Relaxed structures: MgCdZn2O4

In MgCdZn2O4, every Zn atom was replaced by Mn, Co, Cu or Sn. Each began in the structure of MgCdZn2O4, and the atoms and the lattice relaxed within its symmetry.

MgCdCo2O4 (Pm), spin-polarized, relaxed in PBEsol (VASP):
{"group": "Pm", "cell": {"a": 5.292, "b": 3.274, "c": 5.753, "beta": 90.79}, "sites": [["Cd", "1a", 0.4898, 0, 0.653], ["Co", "1a", 0.0189, 0, 0.323], ["Co", "1b", 0.502, 0.5, 0.1821], ["Mg", "1b", 0.9905, 0.5, 0.8395], ["O", "1a", 0.0723, 0, 0.6625], ["O", "1a", 0.6503, 0, 0.3036], ["O", "1b", 0.1323, 0.5, 0.1661], ["O", "1b", 0.6227, 0.5, 0.87]]}

MgCdCu2O4 (Pm), spin-polarized, relaxed in PBEsol (VASP):
{"group": "Pm", "cell": {"a": 5.32, "b": 3.361, "c": 5.565, "beta": 94.06}, "sites": [["Cd", "1a", 0.4905, 0, 0.6428], ["Cu", "1a", 0.9998, 0, 0.3243], ["Cu", "1b", 0.4933, 0.5, 0.1626], ["Mg", "1b", 0.0028, 0.5, 0.8484], ["O", "1a", 0.0851, 0, 0.6859], ["O", "1a", 0.6334, 0, 0.2801], ["O", "1b", 0.1366, 0.5, 0.2015], ["O", "1b", 0.6372, 0.5, 0.8543]]}

MgCdSn2O4 (Pm), held on the lattice of MgCdZn2O4, relaxed in PBEsol (VASP):
{"group": "Pm", "cell": {"a": 5.355, "b": 3.315, "c": 5.798, "beta": 90.63}, "sites": [["Cd", "1a", 0.4745, 0, 0.6609], ["Mg", "1b", 0.9845, 0.5, 0.8174], ["O", "1a", 0.0787, 0, 0.7048], ["O", "1a", 0.7072, 0, 0.3623], ["O", "1b", 0.6333, 0.5, 0.8192], ["O", "1b", 0.9583, 0.5, 0.1415], ["Sn", "1a", 0.0935, 0, 0.3242], ["Sn", "1b", 0.5487, 0.5, 0.1697]]}
